Relaxed structures: TaNbC2

Films of TaNbC2 with (11-20) faces were cut to different thicknesses. Each has the bulk's composition, and bare surfaces. Indices refer to the conventional cell of the ordered crystal (R-3m). On the cubic axes of the simpler crystal in which Ta and Nb aren't told apart, (11-20) is of the type {110}. The in-plane lattice was held at the bulk's, and all atoms relaxed.

The (11-20) surface of TaNbC2 (R-3m), 6.2 Å film, relaxed in LDA (Quantum ESPRESSO):
16
Lattice="5.413 0.0005 0 -1.8055 5.1042 0 0 0 17.6824" pbc="T T F"
C 0.884 1.286 6.51
C 2.724 3.818 6.51
Nb 2.707 0 6.671
Ta -0.903 2.552 6.68
Ta 0 0 7.98
C 3.621 1.287 8.025
Nb 1.804 2.552 7.995
C -0.014 3.817 8.025
Nb 2.707 0 9.688
C 0.889 1.265 9.657
Ta -0.903 2.552 9.703
C 2.718 3.839 9.657
Ta 0 0 11.003
Nb 1.804 2.552 11.012
C 3.627 1.266 11.172
C -0.019 3.838 11.172
